Relaxed structures: GaAlAs2

One point defect at a time was put into GaAlAs2: Al vacancy; Al-on-Ga antisite. The perfect cell has 32 atoms. Its lattice was held, and the atoms relaxed.

A neutral Al vacancy in GaAlAs2 (Pmc21), 32-atom cell, spin-polarized, relaxed in PBE (GPAW):
31
Lattice="0 7.0184 6.6737 0 -7.0184 6.6737 8.123 0 6.6737" pbc="T T T"
As 0 0.592 2.476
Ga 2.007 -0.667 3.331
Al 0 2.929 3.342
As 0 -4.077 5.567
As 2.021 -0.57 5.849
As 6.108 -0.568 5.85
As 0 2.936 5.828
Al 0 -6.338 6.638
Ga 1.955 -2.954 6.643
Al 0 0.605 6.717
Al 4.068 0.591 6.665
Ga 2.028 4.102 6.762
As 2.021 -2.899 9.161
As 4.078 0.583 9.167
As 0 0.825 9.213
As 6.102 4.119 9.161
As 6.265 -3.068 9.259
As 1.858 3.951 9.259
Al 4.093 -4.068 10
Ga 6.116 -0.667 10.004
Ga 1.979 -0.516 10
Al 4.03 2.951 10
As 4.062 -4.079 12.508
As 2.015 -0.568 12.524
As 6.102 -0.57 12.523
As 4.061 2.939 12.508
Ga 6.168 -2.954 13.317
Al 4.055 0.591 13.338
Ga 6.095 4.102 13.435
As 4.045 0.583 15.84
Ga 6.144 -0.516 16.674

A neutral Al-on-Ga antisite in GaAlAs2 (Pmc21), 32-atom cell, relaxed in PBE (GPAW):
32
Lattice="0 7.0184 6.6737 0 -7.0184 6.6737 8.123 0 6.6737" pbc="T T T"
As 0 0.601 2.488
Ga 2.031 -0.577 3.34
Al 0 2.932 3.339
As 0 -4.094 5.824
As 2.031 -0.564 5.846
As 6.092 -0.576 5.848
Ga 2.03 -2.916 6.677
Al 0 0.595 6.67
Al 4.064 0.593 6.67
Ga 2.032 4.102 6.677
As 2.03 -2.93 9.183
As 6.092 -2.928 9.165
As 0 0.601 9.162
As 4.062 0.601 9.162
As 2.031 4.089 9.183
As 6.092 4.089 9.182
Al 4.065 -4.085 10.006
Ga 2.031 -0.577 10.013
Ga 6.092 -0.579 10.012
Al 4.062 2.932 10.012
As 4.062 -4.094 12.497
As 2.031 -0.564 12.519
As 6.092 -0.566 12.517
As 4.071 2.93 12.504
As 8.114 2.93 12.504
Al 8.12 -6.426 13.344
Al 4.062 0.595 13.344
Al 6.092 4.102 13.345
Ga 6.092 -2.917 13.35
As 4.062 0.601 15.836
Ga 6.092 -0.577 16.688
Al 8.119 2.934 16.68
